Relaxed structures: TaNb6MoC4

One point defect at a time was put into TaNb6MoC4: Nb vacancy (site 5 of 6); Mo vacancy; Nb-on-Mo antisite. The perfect cell has 48 atoms. Its lattice was held, and the atoms relaxed.

A neutral Nb vacancy (site 5 of 6) in TaNb6MoC4 (P3m1), 48-atom cell, relaxed in r2SCAN:
{"group": "P3m1", "cell": {"a": 6.245, "c": 19.703}, "sites": [["C", "1c", "2/3", "1/3", 0.0009], ["C", "1c", "2/3", "1/3", 0.25], ["C", "1c", "2/3", "1/3", 0.505], ["C", "1c", "2/3", "1/3", 0.7454], ["C", "3d", 0.1666, 0.3333, 0.7457], ["C", "3d", 0.1667, 0.3334, 0.505], ["C", "3d", 0.167, 0.334, 0.252], ["C", "3d", 0.1727, 0.3454, 0.9976], ["Mo", "1a", 0, 0, 0.5631], ["Mo", "3d", 0.0001, 0.5, 0.563], ["Nb", "1a", 0, 0, 0.3157], ["Nb", "1a", 0, 0, 0.8096], ["Nb", "1b", "1/3", "2/3", 0.1875], ["Nb", "1b", "1/3", "2/3", 0.4418], ["Nb", "1b", "1/3", "2/3", 0.931], ["Nb", "3d", 0.0069, 0.5035, 0.0614], ["Nb", "3d", 0.3275, 0.1638, 0.939], ["Nb", "3d", 0.3287, 0.1644, 0.1884], ["Nb", "3d", 0.3333, 0.1667, 0.442], ["Nb", "3d", 0.5002, 0.0003, 0.3146], ["Nb", "3d", 0.5004, 0.0007, 0.8099], ["Ta", "1b", "1/3", "2/3", 0.6833], ["Ta", "3d", 0.3331, 0.1666, 0.683]]}

A neutral Nb vacancy (site 5 of 6) in TaNb6MoC4 (P3m1), 48-atom cell, relaxed in PBEsol:
{"group": "P3m1", "cell": {"a": 6.202, "c": 19.583}, "sites": [["C", "1c", "2/3", "1/3", 0.0009], ["C", "1c", "2/3", "1/3", 0.2499], ["C", "1c", "2/3", "1/3", 0.5047], ["C", "1c", "2/3", "1/3", 0.746], ["C", "3d", 0.1666, 0.3332, 0.7462], ["C", "3d", 0.1667, 0.3334, 0.5047], ["C", "3d", 0.1668, 0.3337, 0.2516], ["C", "3d", 0.1719, 0.3437, 0.9982], ["Mo", "1a", 0, 0, 0.5627], ["Mo", "3d", 0.0001, 0.5001, 0.5626], ["Nb", "1a", 0, 0, 0.315], ["Nb", "1a", 0, 0, 0.8098], ["Nb", "1b", "1/3", "2/3", 0.1879], ["Nb", "1b", "1/3", "2/3", 0.4416], ["Nb", "1b", "1/3", "2/3", 0.9315], ["Nb", "3d", 0.0071, 0.5035, 0.0615], ["Nb", "3d", 0.3278, 0.1639, 0.939], ["Nb", "3d", 0.3299, 0.1649, 0.1884], ["Nb", "3d", 0.3332, 0.1666, 0.4418], ["Nb", "3d", 0.5002, 0.0005, 0.3142], ["Nb", "3d", 0.5004, 0.0007, 0.8099], ["Ta", "1b", "1/3", "2/3", 0.6834], ["Ta", "3d", 0.3331, 0.1666, 0.6831]]}

A neutral Mo vacancy in TaNb6MoC4 (P3m1), 48-atom cell, relaxed in r2SCAN:
{"group": "P3m1", "cell": {"a": 6.245, "c": 19.703}, "sites": [["C", "1a", 0, 0, 0.2525], ["C", "1a", 0, 0, 0.5061], ["C", "1a", 0, 0, 0.7428], ["C", "1a", 0, 0, 0.999], ["C", "3d", 0.0006, 0.5003, 0.2529], ["C", "3d", 0.5, 0.0001, 0.9989], ["C", "3d", 0.5004, 0.0009, 0.7449], ["C", "3d", 0.505, 0.01, 0.5055], ["Mo", "3d", 0.3387, 0.1694, 0.5614], ["Nb", "1b", "1/3", "2/3", 0.0624], ["Nb", "1b", "1/3", "2/3", 0.3159], ["Nb", "1b", "1/3", "2/3", 0.8094], ["Nb", "1c", "2/3", "1/3", 0.1897], ["Nb", "1c", "2/3", "1/3", 0.4373], ["Nb", "1c", "2/3", "1/3", 0.9352], ["Nb", "3d", 0.1667, 0.3333, 0.9355], ["Nb", "3d", 0.1667, 0.3334, 0.1892], ["Nb", "3d", 0.1698, 0.3397, 0.4447], ["Nb", "3d", 0.3323, 0.1662, 0.3165], ["Nb", "3d", 0.3334, 0.1667, 0.0625], ["Nb", "3d", 0.3334, 0.1667, 0.808], ["Ta", "1c", "2/3", "1/3", 0.6808], ["Ta", "3d", 0.1691, 0.3382, 0.6822]]}

A neutral Mo vacancy in TaNb6MoC4 (P3m1), 48-atom cell, relaxed in PBEsol:
{"group": "P3m1", "cell": {"a": 6.202, "c": 19.583}, "sites": [["C", "1a", 0, 0, 0.2526], ["C", "1a", 0, 0, 0.5058], ["C", "1a", 0, 0, 0.7433], ["C", "1a", 0, 0, 0.999], ["C", "3d", 0.0006, 0.5003, 0.2528], ["C", "3d", 0.5, 0.0001, 0.999], ["C", "3d", 0.5003, 0.0005, 0.745], ["C", "3d", 0.5039, 0.0077, 0.5058], ["Mo", "3d", 0.3384, 0.1692, 0.5612], ["Nb", "1b", "1/3", "2/3", 0.0623], ["Nb", "1b", "1/3", "2/3", 0.3157], ["Nb", "1b", "1/3", "2/3", 0.8091], ["Nb", "1c", "2/3", "1/3", 0.1898], ["Nb", "1c", "2/3", "1/3", 0.4377], ["Nb", "1c", "2/3", "1/3", 0.9354], ["Nb", "3d", 0.1667, 0.3334, 0.1893], ["Nb", "3d", 0.1667, 0.3334, 0.9356], ["Nb", "3d", 0.1698, 0.3396, 0.4444], ["Nb", "3d", 0.3324, 0.1662, 0.3164], ["Nb", "3d", 0.3333, 0.1667, 0.808], ["Nb", "3d", 0.3334, 0.1667, 0.0624], ["Ta", "1c", "2/3", "1/3", 0.681], ["Ta", "3d", 0.1685, 0.337, 0.6821]]}

A neutral Nb-on-Mo antisite in TaNb6MoC4 (P3m1), 48-atom cell, relaxed in r2SCAN:
{"group": "P3m1", "cell": {"a": 6.245, "c": 19.703}, "sites": [["C", "1a", 0, 0, 0.2519], ["C", "1a", 0, 0, 0.5044], ["C", "1a", 0, 0, 0.7459], ["C", "1a", 0, 0, 0.9992], ["C", "3d", 0, 0.5, 0.2519], ["C", "3d", 0.5, 0.0001, 0.9991], ["C", "3d", 0.5002, 0.0004, 0.7458], ["C", "3d", 0.5007, 0.0014, 0.5035], ["Mo", "3d", 0.3328, 0.1664, 0.5624], ["Nb", "1b", "1/3", "2/3", 0.0624], ["Nb", "1b", "1/3", "2/3", 0.3153], ["Nb", "1b", "1/3", "2/3", 0.5644], ["Nb", "1b", "1/3", "2/3", 0.8098], ["Nb", "1c", "2/3", "1/3", 0.1887], ["Nb", "1c", "2/3", "1/3", 0.4415], ["Nb", "1c", "2/3", "1/3", 0.9358], ["Nb", "3d", 0.1665, 0.333, 0.441], ["Nb", "3d", 0.1666, 0.3333, 0.9358], ["Nb", "3d", 0.1667, 0.3333, 0.1887], ["Nb", "3d", 0.3332, 0.1666, 0.3152], ["Nb", "3d", 0.3334, 0.1667, 0.0625], ["Nb", "3d", 0.3338, 0.1669, 0.8097], ["Ta", "1c", "2/3", "1/3", 0.6824], ["Ta", "3d", 0.1662, 0.3324, 0.6837]]}

A neutral Nb-on-Mo antisite in TaNb6MoC4 (P3m1), 48-atom cell, relaxed in PBEsol:
{"group": "P3m1", "cell": {"a": 6.202, "c": 19.583}, "sites": [["C", "1c", "2/3", "1/3", 0.2518], ["C", "1c", "2/3", "1/3", 0.5042], ["C", "1c", "2/3", "1/3", 0.7463], ["C", "1c", "2/3", "1/3", 0.9993], ["C", "3d", 0.1666, 0.3333, 0.2518], ["C", "3d", 0.1667, 0.3334, 0.9992], ["C", "3d", 0.1669, 0.3337, 0.7463], ["C", "3d", 0.1675, 0.335, 0.5034], ["Mo", "3d", 0.5002, 0.0004, 0.562], ["Nb", "1a", 0, 0, 0.0624], ["Nb", "1a", 0, 0, 0.3151], ["Nb", "1a", 0, 0, 0.5642], ["Nb", "1a", 0, 0, 0.8099], ["Nb", "1b", "1/3", "2/3", 0.1887], ["Nb", "1b", "1/3", "2/3", 0.4411], ["Nb", "1b", "1/3", "2/3", 0.936], ["Nb", "3d", 0.0001, 0.5, 0.0624], ["Nb", "3d", 0.0005, 0.5002, 0.8098], ["Nb", "3d", 0.3333, 0.1667, 0.1887], ["Nb", "3d", 0.3334, 0.1667, 0.9361], ["Nb", "3d", 0.3336, 0.1668, 0.441], ["Nb", "3d", 0.5001, 0.0001, 0.315], ["Ta", "1b", "1/3", "2/3", 0.6826], ["Ta", "3d", 0.3343, 0.1672, 0.6838]]}
